HfZr3V2 (Fd-3m)

The starting structure is that of Zr2Fe (Fd-3m), with Fe replaced by V, and the Zr on one of its sites replaced by Hf.

VASP relaxed the atoms and the lattice in PBE, with PBE PAW potentials (V_pv, Zr_sv, Hf_pv), a 520 eV cutoff, Gaussian smearing of 0.1 eV and 4×4×4 k-points along the computed cell's own vectors. The spins are collinear and spin–orbit coupling is left out, so no moment has an orbital part. An atom's moment is the part within a sphere round it, so the atoms' moments needn't add up to the cell's.

Computing times, on virtual CPUs of a shared Intel Xeon server
Method | k-points | Work | Runs | Total CPU time
PBE (VASP) | 4×4×4 | 1 cell of 24 atoms, relaxed | 4 | 4.8 h
A total includes any relaxation, mostly from another method's geometry, and further runs for band edges, spin states, other properties or references, whose cells and meshes can differ.

The PBE formation energy is against the pure elements, each relaxed by the same method, and has no fitted corrections. In a test on known compounds, such values lay typically 0.05 eV per atom from measured enthalpies, and over 0.18 in one case of ten.

The crystal is cubic (Fd-3m). Its 24-atom cell in POSCAR format:
HfZr3V2
1.0
0 6.181 6.181
6.181 0 6.181
6.181 6.181 0
V Zr Hf
8 12 4
Direct
0.2633 0.9122 0.9122
0.9122 0.2633 0.9122
0.9122 0.9122 0.2633
0.9122 0.9122 0.9122
0.9867 0.3378 0.3378
0.3378 0.9867 0.3378
0.3378 0.3378 0.9867
0.3378 0.3378 0.3378
0.3085 0.3085 0.6915
0.6915 0.6915 0.3085
0.3085 0.6915 0.3085
0.6915 0.3085 0.6915
0.6915 0.3085 0.3085
0.3085 0.6915 0.6915
0.9415 0.9415 0.5585
0.5585 0.5585 0.9415
0.9415 0.5585 0.9415
0.5585 0.9415 0.5585
0.5585 0.9415 0.9415
0.9415 0.5585 0.5585
0.625 0.125 0.125
0.125 0.625 0.125
0.125 0.125 0.625
0.125 0.125 0.125

Spin moments in μB, in the same order of atoms:
PBE: 0.00 0.00 0.00 0.00 0.00 0.00 0.00 0.00 0.00 0.00 0.00 0.00 0.00 0.00 0.00 0.00 0.00 0.00 0.00 0.00 0.00 0.00 0.00 0.00

Net spin moment of the 24-atom cell: PBE gives 0.00 μB
Formation energy: PBE gives 0.115 eV/atom
Volume: PBE gives 19.68 Å³ per atom

In PBE the state given has no atom with a moment of 0.1 μB or more, and no gap or one of under 0.1 eV. Its spins started with sizes of 2.5 μB on V. The crystal was first relaxed from a start with parallel spins, and two other patterns of signs were then tried at that geometry. Both ended with much the same moments as the first. An order that wasn't tried may lie lower. The relaxation kept the symmetry of the atoms and their starting spins. Any distortions of under 0.02 Å were then averaged out.

As the formation energy is positive, the crystal is unstable against its elements in this method.